Relaxed structures: ZrNbSiGe

Hydrostatic pressure was applied to ZrNbSiGe. The atoms and the lattice relaxed at each pressure.

ZrNbSiGe (Pmm2), at 3 GPa, relaxed in LDA (VASP):
{"group": "Pmm2", "cell": {"a": 3.71, "b": 7.448, "c": 4.77}, "sites": [["Ge", "2h", 0.5, 0.2534, 0.0263], ["Nb", "1b", 0, 0.5, 0.0053], ["Nb", "1c", 0.5, 0, 0.5869], ["Si", "2g", 0, 0.2451, 0.5817], ["Zr", "1a", 0, 0, 0.0934], ["Zr", "1d", 0.5, 0.5, 0.5043]]}

ZrNbSiGe (Pmm2), at 6 GPa, relaxed in LDA (VASP):
{"group": "Pmm2", "cell": {"a": 3.696, "b": 7.42, "c": 4.716}, "sites": [["Ge", "2h", 0.5, 0.253, 0.0285], ["Nb", "1b", 0, 0.5, 0.0097], ["Nb", "1c", 0.5, 0, 0.5835], ["Si", "2g", 0, 0.2457, 0.579], ["Zr", "1a", 0, 0, 0.0903], ["Zr", "1d", 0.5, 0.5, 0.5076]]}

ZrNbSiGe (Pmm2), at 12 GPa, relaxed in LDA (VASP):
{"group": "Pmm2", "cell": {"a": 3.665, "b": 7.386, "c": 4.613}, "sites": [["Ge", "2h", 0.5, 0.2522, 0.0349], ["Nb", "1b", 0, 0.5, 0.0216], ["Nb", "1c", 0.5, 0, 0.5735], ["Si", "2g", 0, 0.2468, 0.5716], ["Zr", "1a", 0, 0, 0.0796], ["Zr", "1d", 0.5, 0.5, 0.5184]]}
